Relaxed structures: Pb2CdS3

In Pb2CdS3, one S atom in 27 (next to 3 Cd and 3 Pb) was replaced by Se, Br or Te. All runs used one cell of 54 atoms, in which the atoms and the lattice relaxed.

Pb2CdS3 (P-3m1), relaxed in r2SCAN+rVV10:
{"group": "P-3m1", "cell": {"a": 4.076, "c": 10.013}, "sites": [["Cd", "1a", 0, 0, 0], ["Pb", "2d", "1/3", "2/3", 0.6764], ["S", "1b", 0, 0, 0.5], ["S", "2d", "1/3", "2/3", 0.1445]]}

Se substituting for S (next to 3 Cd and 3 Pb) in Pb2CdS3 (P-3m1), 1 in 27, relaxed in r2SCAN:
{"group": "R3m", "cell": {"a": 12.311, "c": 30.245}, "sites": [["Cd", "9b", 0.2193, 0.4386, 0.1102], ["Cd", "9b", 0.222, 0.4441, 0.7781], ["Cd", "9b", 0.2222, 0.1111, 0.7779], ["Pb", "3a", 0, 0, 0.0025], ["Pb", "3a", 0, 0, 0.3366], ["Pb", "3a", 0, 0, 0.6703], ["Pb", "9b", 0.1079, 0.554, 0.2201], ["Pb", "9b", 0.1109, 0.5555, 0.5522], ["Pb", "9b", 0.111, 0.222, 0.2191], ["Pb", "18c", 0.0005, 0.3334, 0.3366], ["S", "3a", 0, 0, 0.1595], ["S", "3a", 0, 0, 0.8258], ["S", "9b", 0.1094, 0.5547, 0.0622], ["S", "9b", 0.111, 0.222, 0.0631], ["S", "9b", 0.1111, 0.5555, 0.396], ["S", "9b", 0.2205, 0.1102, 0.9448], ["S", "9b", 0.2218, 0.1109, 0.2776], ["S", "9b", 0.2222, 0.4444, 0.2779], ["S", "18c", 0.0006, 0.3327, 0.826], ["Se", "3a", 0, 0, 0.4917]]}

Se substituting for S (next to 3 Cd and 3 Pb) in Pb2CdS3 (P-3m1), 1 in 27, relaxed in PBEsol:
{"group": "R3m", "cell": {"a": 12.189, "c": 29.811}, "sites": [["Cd", "9b", 0.1052, 0.5526, 0.8899], ["Cd", "9b", 0.1107, 0.5553, 0.2219], ["Cd", "9b", 0.1111, 0.2222, 0.8888], ["Pb", "3a", 0, 0, 0.3299], ["Pb", "3a", 0, 0, 0.6638], ["Pb", "3a", 0, 0, 0.9964], ["Pb", "9b", 0.2206, 0.4412, 0.7799], ["Pb", "9b", 0.2221, 0.111, 0.4476], ["Pb", "9b", 0.2222, 0.4443, 0.4478], ["Pb", "18c", 0.0001, 0.3338, 0.6633], ["S", "3a", 0, 0, 0.5075], ["S", "3a", 0, 0, 0.8411], ["S", "9b", 0.1102, 0.2205, 0.7219], ["S", "9b", 0.1109, 0.2219, 0.389], ["S", "9b", 0.1111, 0.5555, 0.7222], ["S", "9b", 0.2214, 0.4429, 0.9375], ["S", "9b", 0.2217, 0.1108, 0.6034], ["S", "9b", 0.2222, 0.4444, 0.6037], ["S", "18c", 0.0011, 0.3339, 0.5075], ["Se", "3a", 0, 0, 0.1753]]}

Br substituting for S (next to 3 Cd and 3 Pb) in Pb2CdS3 (P-3m1), 1 in 27, relaxed in r2SCAN:
{"group": "R3m", "cell": {"a": 12.285, "c": 30.51}, "sites": [["Br", "3a", 0, 0, 0.4911], ["Cd", "9b", 0.2142, 0.4285, 0.1075], ["Cd", "9b", 0.2217, 0.4434, 0.7789], ["Cd", "9b", 0.2219, 0.4437, 0.4446], ["Pb", "3a", 0, 0, 0.0032], ["Pb", "3a", 0, 0, 0.3362], ["Pb", "3a", 0, 0, 0.6715], ["Pb", "9b", 0.1005, 0.5502, 0.2231], ["Pb", "9b", 0.1108, 0.2216, 0.2193], ["Pb", "9b", 0.1108, 0.5554, 0.5513], ["Pb", "18c", 0.0009, 0.3334, 0.3369], ["S", "3a", 0, 0, 0.1596], ["S", "3a", 0, 0, 0.8253], ["S", "9b", 0.1078, 0.2156, 0.0619], ["S", "9b", 0.1104, 0.2209, 0.3964], ["S", "9b", 0.1107, 0.5554, 0.3963], ["S", "9b", 0.2218, 0.4435, 0.9443], ["S", "9b", 0.2221, 0.4442, 0.2784], ["S", "9b", 0.2222, 0.4443, 0.6105], ["S", "18c", 0.0016, 0.3342, 0.159]]}

Br substituting for S (next to 3 Cd and 3 Pb) in Pb2CdS3 (P-3m1), 1 in 27, relaxed in PBEsol:
{"group": "R3m", "cell": {"a": 12.159, "c": 30.071}, "sites": [["Br", "3a", 0, 0, 0.5082], ["Cd", "9b", 0.096, 0.548, 0.2262], ["Cd", "9b", 0.1103, 0.5551, 0.5547], ["Cd", "9b", 0.1106, 0.5553, 0.8889], ["Pb", "3a", 0, 0, 0.3291], ["Pb", "3a", 0, 0, 0.664], ["Pb", "3a", 0, 0, 0.9972], ["Pb", "9b", 0.2167, 0.4334, 0.1108], ["Pb", "9b", 0.2219, 0.1109, 0.7808], ["Pb", "9b", 0.222, 0.444, 0.7821], ["Pb", "18c", 0.0001, 0.334, 0.9965], ["S", "3a", 0, 0, 0.1747], ["S", "3a", 0, 0, 0.8406], ["S", "9b", 0.11, 0.555, 0.3889], ["S", "9b", 0.1106, 0.2211, 0.0558], ["S", "9b", 0.111, 0.5555, 0.0549], ["S", "9b", 0.2156, 0.1078, 0.9378], ["S", "9b", 0.2206, 0.1103, 0.6031], ["S", "9b", 0.222, 0.4439, 0.9365], ["S", "18c", 0.0006, 0.3318, 0.5078]]}

Te substituting for S (next to 3 Cd and 3 Pb) in Pb2CdS3 (P-3m1), 1 in 27, relaxed in r2SCAN:
{"group": "R3m", "cell": {"a": 12.353, "c": 30.323}, "sites": [["Cd", "9b", 0.2137, 0.4274, 0.1101], ["Cd", "9b", 0.2217, 0.4435, 0.7788], ["Cd", "9b", 0.2222, 0.1111, 0.7783], ["Pb", "3a", 0, 0, 0.0014], ["Pb", "3a", 0, 0, 0.3371], ["Pb", "3a", 0, 0, 0.6712], ["Pb", "9b", 0.1032, 0.5516, 0.2225], ["Pb", "9b", 0.1105, 0.221, 0.2197], ["Pb", "9b", 0.1109, 0.5554, 0.5522], ["Pb", "18c", 0.0016, 0.3336, 0.337], ["S", "3a", 0, 0, 0.1596], ["S", "3a", 0, 0, 0.8253], ["S", "9b", 0.1043, 0.5522, 0.0601], ["S", "9b", 0.1103, 0.2207, 0.063], ["S", "9b", 0.1111, 0.5556, 0.3955], ["S", "9b", 0.2178, 0.1089, 0.9445], ["S", "9b", 0.2205, 0.1103, 0.2773], ["S", "9b", 0.222, 0.111, 0.611], ["S", "18c", 0.0016, 0.3367, 0.4926], ["Te", "3a", 0, 0, 0.4889]]}

Te substituting for S (next to 3 Cd and 3 Pb) in Pb2CdS3 (P-3m1), 1 in 27, relaxed in PBEsol:
{"group": "R3m", "cell": {"a": 12.226, "c": 29.888}, "sites": [["Cd", "9b", 0.0958, 0.5479, 0.8907], ["Cd", "9b", 0.1099, 0.555, 0.2213], ["Cd", "9b", 0.111, 0.2221, 0.8887], ["Pb", "3a", 0, 0, 0.3297], ["Pb", "3a", 0, 0, 0.6645], ["Pb", "3a", 0, 0, 0.9958], ["Pb", "9b", 0.2181, 0.4361, 0.7778], ["Pb", "9b", 0.2216, 0.1108, 0.4474], ["Pb", "9b", 0.2222, 0.4443, 0.4479], ["Pb", "18c", 0.0002, 0.3345, 0.6633], ["S", "3a", 0, 0, 0.5074], ["S", "3a", 0, 0, 0.8414], ["S", "9b", 0.1089, 0.2179, 0.7216], ["S", "9b", 0.1106, 0.2211, 0.3892], ["S", "9b", 0.111, 0.222, 0.0555], ["S", "9b", 0.2196, 0.4391, 0.939], ["S", "9b", 0.22, 0.11, 0.6034], ["S", "9b", 0.2222, 0.4443, 0.6039], ["S", "18c", 0.0029, 0.3348, 0.5074], ["Te", "3a", 0, 0, 0.1774]]}

Te substituting for S (next to 3 Cd and 3 Pb) in Pb2CdS3 (P-3m1), 1 in 27, relaxed in r2SCAN+rVV10:
{"group": "R3m", "cell": {"a": 12.286, "c": 30.16}, "sites": [["Cd", "9b", 0.0962, 0.5481, 0.224], ["Cd", "9b", 0.1099, 0.555, 0.5548], ["Cd", "9b", 0.1111, 0.2221, 0.2221], ["Pb", "3a", 0, 0, 0.3292], ["Pb", "3a", 0, 0, 0.6632], ["Pb", "3a", 0, 0, 0.998], ["Pb", "9b", 0.2179, 0.4359, 0.1111], ["Pb", "9b", 0.2216, 0.1108, 0.7808], ["Pb", "9b", 0.2221, 0.4443, 0.7813], ["Pb", "18c", 0.0001, 0.3345, 0.9966], ["S", "3a", 0, 0, 0.1745], ["S", "3a", 0, 0, 0.8404], ["S", "9b", 0.1089, 0.2178, 0.0549], ["S", "9b", 0.1105, 0.221, 0.7225], ["S", "9b", 0.111, 0.222, 0.3888], ["S", "9b", 0.2195, 0.439, 0.2726], ["S", "9b", 0.2204, 0.1102, 0.9368], ["S", "9b", 0.2222, 0.4444, 0.9375], ["S", "18c", 0.0031, 0.3349, 0.8405], ["Te", "3a", 0, 0, 0.51]]}
